Relaxed structures: GaAlNP

Hydrostatic pressure was applied to GaAlNP. The atoms and the lattice relaxed at each pressure.

GaAlNP (R3m), relaxed in r2SCAN (our DFT code):
{"group": "R3m", "cell": {"a": 3.467, "c": 17.447}, "sites": [["Al", "3a", 0, 0, 0.4875], ["Ga", "3a", 0, 0, 0.0131], ["N", "3a", 0, 0, 0.1266], ["P", "3a", 0, 0, 0.6227]]}

GaAlNP (R3m), relaxed in WC (GPAW):
{"group": "R3m", "cell": {"a": 3.471, "c": 17.641}, "sites": [["Al", "3a", 0, 0, 0.5129], ["Ga", "3a", 0, 0, 0.9862], ["N", "3a", 0, 0, 0.8723], ["P", "3a", 0, 0, 0.3787]]}

GaAlNP (R3m), relaxed in r2SCAN+D4 (VASP):
{"group": "R3m", "cell": {"a": 3.453, "c": 17.397}, "sites": [["Al", "3a", 0, 0, 0.4875], ["Ga", "3a", 0, 0, 0.0131], ["N", "3a", 0, 0, 0.1269], ["P", "3a", 0, 0, 0.6225]]}

GaAlNP (R3m), relaxed in PBEsol+D3(BJ) (SIESTA):
{"group": "R3m", "cell": {"a": 3.438, "c": 17.458}, "sites": [["Al", "3a", 0, 0, 0.513], ["Ga", "3a", 0, 0, 0.986], ["N", "3a", 0, 0, 0.8726], ["P", "3a", 0, 0, 0.3783]]}

GaAlNP (R3m), at 2.5 GPa, relaxed in r2SCAN (our DFT code):
{"group": "R3m", "cell": {"a": 3.443, "c": 17.35}, "sites": [["Al", "3a", 0, 0, 0.4874], ["Ga", "3a", 0, 0, 0.0133], ["N", "3a", 0, 0, 0.1268], ["P", "3a", 0, 0, 0.6225]]}

GaAlNP (R3m), at 2.5 GPa, relaxed in PBEsol (our DFT code):
{"group": "R3m", "cell": {"a": 3.428, "c": 17.389}, "sites": [["Al", "3a", 0, 0, 0.513], ["Ga", "3a", 0, 0, 0.986], ["N", "3a", 0, 0, 0.8729], ["P", "3a", 0, 0, 0.3781]]}

GaAlNP (R3m), at 2.5 GPa, relaxed in r2SCAN+D4 (VASP):
{"group": "R3m", "cell": {"a": 3.43, "c": 17.301}, "sites": [["Al", "3a", 0, 0, 0.4874], ["Ga", "3a", 0, 0, 0.0132], ["N", "3a", 0, 0, 0.1271], ["P", "3a", 0, 0, 0.6223]]}

GaAlNP (R3m), at 2.5 GPa, relaxed in PBEsol+D3(BJ) (SIESTA):
{"group": "R3m", "cell": {"a": 3.413, "c": 17.363}, "sites": [["Al", "3a", 0, 0, 0.4869], ["Ga", "3a", 0, 0, 0.0141], ["N", "3a", 0, 0, 0.1276], ["P", "3a", 0, 0, 0.6214]]}

GaAlNP (R3m), at 5 GPa, relaxed in r2SCAN (our DFT code):
{"group": "R3m", "cell": {"a": 3.421, "c": 17.26}, "sites": [["Al", "3a", 0, 0, 0.4873], ["Ga", "3a", 0, 0, 0.0134], ["N", "3a", 0, 0, 0.1271], ["P", "3a", 0, 0, 0.6222]]}

GaAlNP (R3m), at 5 GPa, relaxed in PBEsol (our DFT code):
{"group": "R3m", "cell": {"a": 3.405, "c": 17.3}, "sites": [["Al", "3a", 0, 0, 0.5131], ["Ga", "3a", 0, 0, 0.9859], ["N", "3a", 0, 0, 0.8726], ["P", "3a", 0, 0, 0.3784]]}

GaAlNP (R3m), at 5 GPa, relaxed in r2SCAN+D4 (VASP):
{"group": "R3m", "cell": {"a": 3.408, "c": 17.215}, "sites": [["Al", "3a", 0, 0, 0.4873], ["Ga", "3a", 0, 0, 0.0134], ["N", "3a", 0, 0, 0.1273], ["P", "3a", 0, 0, 0.622]]}

GaAlNP (R3m), at 5 GPa, relaxed in PBEsol+D3(BJ) (SIESTA):
{"group": "R3m", "cell": {"a": 3.386, "c": 17.297}, "sites": [["Al", "3a", 0, 0, 0.5132], ["Ga", "3a", 0, 0, 0.9855], ["N", "3a", 0, 0, 0.8722], ["P", "3a", 0, 0, 0.3791]]}

GaAlNP (R3m), at 10 GPa, relaxed in r2SCAN (our DFT code):
{"group": "R3m", "cell": {"a": 3.379, "c": 17.111}, "sites": [["Al", "3a", 0, 0, 0.4871], ["Ga", "3a", 0, 0, 0.0138], ["N", "3a", 0, 0, 0.1274], ["P", "3a", 0, 0, 0.6217]]}

GaAlNP (R3m), at 10 GPa, relaxed in PBEsol (our DFT code):
{"group": "R3m", "cell": {"a": 3.359, "c": 17.16}, "sites": [["Al", "3a", 0, 0, 0.4868], ["Ga", "3a", 0, 0, 0.0146], ["N", "3a", 0, 0, 0.1277], ["P", "3a", 0, 0, 0.6209]]}

GaAlNP (R3m), at 10 GPa, relaxed in WC (GPAW):
{"group": "R3m", "cell": {"a": 3.372, "c": 17.338}, "sites": [["Al", "3a", 0, 0, 0.4869], ["Ga", "3a", 0, 0, 0.0147], ["N", "3a", 0, 0, 0.1287], ["P", "3a", 0, 0, 0.6197]]}

GaAlNP (R3m), at 10 GPa, relaxed in r2SCAN+D4 (VASP):
{"group": "R3m", "cell": {"a": 3.368, "c": 17.067}, "sites": [["Al", "3a", 0, 0, 0.5129], ["Ga", "3a", 0, 0, 0.9863], ["N", "3a", 0, 0, 0.8723], ["P", "3a", 0, 0, 0.3785]]}

GaAlNP (R3m), at 10 GPa, relaxed in PBEsol+D3(BJ) (SIESTA):
{"group": "R3m", "cell": {"a": 3.331, "c": 17.221}, "sites": [["Al", "3a", 0, 0, 0.4866], ["Ga", "3a", 0, 0, 0.0154], ["N", "3a", 0, 0, 0.1281], ["P", "3a", 0, 0, 0.6199]]}
